Crystal record: Al4SeS3Cl4 (P1)

This crystal was built from AlSCl (C2/m) by replacing 25% of the S by Se in an ordered pattern.

How was it computed?
The geometry is from HSE06+D3 (VASP, 370 eV cutoff). Values from r2SCAN+D3(BJ) (our DFT code) and the machine-learned potential MACE-MPA-0+D3(BJ) follow a separate relaxation.

Computing times, on virtual CPUs of a shared AMD EPYC server
Method | k-points | One run
HSE06+D3 (VASP) | 2×2×2 | not given
r2SCAN+D3(BJ) (our DFT code) | 4×4×4 | 1.9 min on 1 CPU
revTPSS (VASP) | 4×4×4 | not given
rMS-RPBEl (VASP) | 4×4×4 | not given
MACE-MPA-0+D3(BJ) | n/a | under 1 s on 1 CPU
One run is the wall time to compute the 12-atom cell from scratch, at fixed geometry with those k-points, plus any analysis of its bands, orbitals and charges, which differs between methods. Semilocal runs correct the energies, forces and stresses of HSE06+D3 (VASP) for a coarse k-mesh, and a single run's time leaves them out.

The formation energy's elemental references include the S8 molecule. HSE06+D3 (VASP): In tests on layered crystals, this functional mostly had a layer's own lattice within 1%, but put the layers 2 to 3% too far apart. The HSE06+D3 k-mesh is coarse, which can put its gap about 0.05 eV off.

Where are the atoms?
The crystal is triclinic, P1 (No. 1), with a = 7.277 Å, b = 7.365 Å, c = 7.524 Å, α = 104.1°, β = 118.1°, γ = 104.8°. Its sites are Al (0.301, 0.063, 0.950), (0.308, 0.566, 0.955), (0.697, 0.439, 0.050), (0.697, 0.935, 0.050); Se (0.531, 0.082, 0.796); S (0.540, 0.592, 0.825), (0.462, 0.409, 0.178), (0.463, 0.911, 0.178); Cl (0.943, 0.914, 0.719), (0.952, 0.417, 0.715), (0.053, 0.586, 0.290), (0.053, 0.087, 0.292).

What does the calculation predict?
Property | HSE06+D3 | r2SCAN+D3(BJ) | MACE-MPA-0+D3(BJ)
Band gap (eV) | 4.93 | 4.20 | n/a
Formation energy (eV/atom) | n/a | −1.492 | −1.367
Volume per atom (Å³) | 25.96 | 24.40 | 25.39
Bulk modulus (GPa) | n/a | n/a | 17

In HSE06+D3 the gap is indirect; the conduction edge is mainly Al s and Al p.

What is known of its stability?
At 0 K, HSE06+D3 finds no imaginary vibration at the zone centre.